Relaxed structures: InAl4Sb5

One point defect at a time was put into InAl4Sb5: Sb vacancy (site 3 of 3); Al-on-Sb antisite (site 3 of 3); Al interstitial. The perfect cell has 30 atoms. Its lattice was held, and the atoms relaxed.

InAl4Sb5 (I-4m2), relaxed in r2SCAN:
{"group": "I-4m2", "cell": {"a": 4.421, "c": 31.242}, "sites": [["Al", "4e", 0, 0, 0.2012], ["Al", "4e", 0, 0, 0.3966], ["In", "2a", 0, 0, 0], ["Sb", "2c", 0, 0.5, 0.25], ["Sb", "4f", 0, 0.5, 0.0552], ["Sb", "4f", 0, 0.5, 0.6523]]}

A neutral Sb vacancy (site 3 of 3) in InAl4Sb5 (I-4m2), 30-atom cell, spin-polarized, relaxed in r2SCAN:
29
Lattice="4.4207 4.4207 0 8.8415 -4.4207 0 2.2104 2.2104 -15.6212" pbc="T T T"
In 6.634 2.19 -15.619
Sb 4.423 2.244 -13.881
Sb 13.276 2.168 -13.855
Sb 8.865 2.161 -13.849
Al 8.829 4.429 -12.393
Al 9.019 -0.072 -12.3
Al 4.498 4.417 -12.252
Sb 6.674 -0.07 -10.918
Sb 6.74 4.62 -10.655
Sb 11.208 -0.18 -10.619
Al 7.185 2.211 -9.715
Al 11.228 2.173 -9.338
Al 2.799 2.236 -8.495
Sb 8.97 -2.205 -7.766
Sb 8.97 2.215 -7.799
Al 4.088 0.224 -6.643
Al 12.946 -0.141 -6.527
Al 8.689 -0.011 -6.257
Sb 6.344 0.087 -4.952
Sb 6.39 4.365 -4.951
Sb 10.906 -0.002 -4.761
Al 10.912 -2.273 -3.313
Al 6.5 -2.131 -3.333
Al 6.525 2.215 -3.322
Sb 8.722 -2.192 -1.771
Sb 4.326 2.183 -1.773
Sb 8.743 2.212 -1.773
In 8.845 0.009 -0.003
In 13.23 -0.005 -0.03

A neutral Sb vacancy (site 3 of 3) in InAl4Sb5 (I-4m2), 30-atom cell, spin-polarized, relaxed in PBEsol:
29
Lattice="4.407 4.407 0 8.814 -4.407 0 2.2035 2.2035 -15.5421" pbc="T T T"
In 6.612 2.18 -15.539
In 11.014 2.214 -15.539
Sb 4.405 2.243 -13.81
Sb 8.829 2.155 -13.771
Sb 13.228 2.162 -13.781
Al 8.778 4.419 -12.319
Al 8.99 -0.07 -12.224
Al 4.482 4.406 -12.175
Sb 6.641 -0.066 -10.865
Sb 6.71 4.647 -10.565
Sb 11.169 -0.201 -10.546
Al 7.176 2.217 -9.665
Al 11.207 2.164 -9.294
Al 2.826 2.249 -8.425
Sb 8.968 -2.204 -7.733
Sb 8.966 2.208 -7.747
Al 4.07 0.243 -6.635
Al 12.896 -0.178 -6.542
Al 8.656 -0.021 -6.217
Sb 6.355 4.345 -4.954
Sb 6.303 0.085 -4.94
Sb 10.884 -0.007 -4.746
Al 10.878 -2.278 -3.306
Al 6.487 -2.122 -3.324
Al 6.511 2.207 -3.312
Sb 8.696 -2.184 -1.759
Sb 4.315 2.172 -1.767
Sb 8.72 2.201 -1.766
In 13.182 -0.008 -0.029

A neutral Al-on-Sb antisite (site 3 of 3) in InAl4Sb5 (I-4m2), 30-atom cell, spin-polarized, relaxed in r2SCAN:
{"group": "F222", "cell": {"a": 6.252, "b": 18.756, "c": 31.242}, "sites": [["Al", "4a", 0, 0, 0], ["Al", "8h", 0.25, 0.25, 0.1463], ["Al", "8h", 0.25, 0.25, 0.5495], ["Al", "16k", 0.2468, 0.0832, 0.0461], ["Al", "16k", 0.2491, 0.0829, 0.6458], ["In", "4d", 0.25, 0.25, 0.75], ["In", "8i", 0.25, 0.0834, 0.25], ["Sb", "8f", 0, 0.1686, 0.5], ["Sb", "8g", 0, 0, 0.1945], ["Sb", "8g", 0, 0, 0.4042], ["Sb", "16k", 0.0004, 0.1665, 0.6945], ["Sb", "16k", 0.0015, 0.1659, 0.0973]]}

A neutral Al-on-Sb antisite (site 3 of 3) in InAl4Sb5 (I-4m2), 30-atom cell, spin-polarized, relaxed in PBEsol (doubtful):
{"group": "F222", "cell": {"a": 6.232, "b": 18.697, "c": 31.084}, "sites": [["Al", "4a", 0, 0, 0], ["Al", "8h", 0.25, 0.25, 0.1464], ["Al", "8h", 0.25, 0.25, 0.549], ["Al", "16k", 0.245, 0.0812, 0.0468], ["Al", "16k", 0.2498, 0.0833, 0.8541], ["In", "4d", 0.25, 0.25, 0.75], ["In", "8i", 0.25, 0.083, 0.25], ["Sb", "8f", 0, 0.1667, 0.5], ["Sb", "8g", 0, 0, 0.1945], ["Sb", "8g", 0, 0, 0.4033], ["Sb", "16k", 0.0002, 0.1665, 0.6947], ["Sb", "16k", 0.002, 0.1661, 0.097]]}

A neutral Al interstitial in InAl4Sb5 (I-4m2), 30-atom cell, relaxed in r2SCAN:
31
Lattice="4.4207 4.4207 0 8.8415 -4.4207 0 2.2104 2.2104 -15.6212" pbc="T T T"
Sb 4.419 2.118 -13.97
Sb 13.262 2.139 -13.994
Sb 8.844 2.16 -13.97
Al 8.833 -0.044 -12.468
Al 4.429 4.322 -12.468
Al 8.842 4.349 -12.455
Sb 11.052 -0.071 -10.903
Sb 6.607 -0.049 -10.907
Al 13.262 2.139 -10.895
Sb 6.655 4.327 -10.907
Al 6.631 2.139 -9.366
Al 2.252 2.131 -9.342
Al 11.01 2.147 -9.342
Sb 8.842 -2.282 -7.804
Sb 4.449 2.135 -7.827
Sb 8.813 2.143 -7.827
Al 4.421 -0.071 -6.312
Al 8.841 -0.056 -6.307
Al 4.421 4.334 -6.307
Sb 2.213 -0.069 -4.802
Sb 6.629 -0.074 -4.802
Sb 11.052 -0.071 -4.803
Al 6.632 -2.283 -3.289
Al 2.21 2.141 -3.289
Al 6.631 2.139 -3.286
Sb 8.842 -2.282 -1.801
Sb 4.419 2.131 -1.793
Sb 8.844 2.147 -1.793
In 4.421 -0.071 -0.068
In 8.826 -0.071 -0.091
In 4.436 4.349 -0.091

A neutral Al interstitial in InAl4Sb5 (I-4m2), 30-atom cell, relaxed in PBEsol:
31
Lattice="4.407 4.407 0 8.814 -4.407 0 2.2035 2.2035 -15.5421" pbc="T T T"
Sb 4.405 2.098 -13.912
Sb 13.221 2.132 -13.92
Sb 8.816 2.166 -13.912
Al 8.809 -0.028 -12.421
Al 4.412 4.292 -12.421
Al 8.814 4.336 -12.383
Sb 6.599 -0.062 -10.852
Sb 6.622 4.326 -10.852
Sb 11.017 -0.071 -10.849
Al 13.221 2.132 -10.842
Al 2.259 2.129 -9.277
Al 6.61 2.132 -9.328
Al 10.962 2.136 -9.277
Sb 8.814 -2.275 -7.77
Sb 4.448 2.127 -7.78
Sb 8.773 2.138 -7.78
Al 4.407 -0.071 -6.272
Al 8.812 -0.058 -6.274
Al 4.409 4.323 -6.274
Sb 2.205 -0.066 -4.774
Sb 6.609 -0.076 -4.774
Sb 11.017 -0.071 -4.781
Al 6.613 -2.278 -3.271
Al 2.201 2.136 -3.271
Al 6.61 2.132 -3.269
Sb 8.814 -2.275 -1.786
Sb 4.403 2.124 -1.784
Sb 8.817 2.14 -1.784
In 4.407 -0.071 -0.075
In 8.804 -0.068 -0.092
In 4.417 4.333 -0.092
